Relaxed structures: PbZnS2

In PbZnS2, every Zn atom was replaced by Mg, Sn or Hg. Each began in the structure of PbZnS2, and the atoms and the lattice relaxed within its symmetry.

PbZnS2 (P3m1), unstable to distortion according to a learned potential, relaxed in rev-vdW-DF2 (VASP):
{"group": "P3m1", "cell": {"a": 3.912, "c": 7.889}, "sites": [["Pb", "1b", "1/3", "2/3", 0.5087], ["S", "1a", 0, 0, 0.3162], ["S", "1b", "1/3", "2/3", 0.9255], ["Zn", "1a", 0, 0, 0.0036]]}

PbMgS2 (P3m1), unstable to distortion according to a learned potential, relaxed in rev-vdW-DF2 (VASP):
{"group": "P3m1", "cell": {"a": 4.091, "c": 7.769}, "sites": [["Mg", "1a", 0, 0, 0.0019], ["Pb", "1b", "1/3", "2/3", 0.5102], ["S", "1a", 0, 0, 0.327], ["S", "1b", "1/3", "2/3", 0.9149]]}

PbSnS2 (P3m1), unstable to distortion according to a learned potential, relaxed in rev-vdW-DF2 (VASP):
{"group": "P3m1", "cell": {"a": 4.941, "c": 5.969}, "sites": [["Pb", "1b", "1/3", "2/3", 0.4497], ["S", "1a", 0, 0, 0.4108], ["S", "1b", "1/3", "2/3", 0.9379], ["Sn", "1a", 0, 0, 0.9556]]}

PbHgS2 (P3m1), unstable to distortion according to a learned potential, relaxed in rev-vdW-DF2 (VASP):
{"group": "P3m1", "cell": {"a": 4.23, "c": 7.877}, "sites": [["Hg", "1a", 0, 0, 0.0012], ["Pb", "1b", "1/3", "2/3", 0.5084], ["S", "1a", 0, 0, 0.3401], ["S", "1b", "1/3", "2/3", 0.9044]]}

PbSnS2 (P3m1), held on the lattice of PbZnS2, relaxed in rev-vdW-DF2 (VASP):
{"group": "P3m1", "cell": {"a": 3.912, "c": 7.89}, "sites": [["Pb", "1b", "1/3", "2/3", 0.5248], ["S", "1a", 0, 0, 0.3424], ["S", "1b", "1/3", "2/3", 0.8637], ["Sn", "1a", 0, 0, 0.023]]}
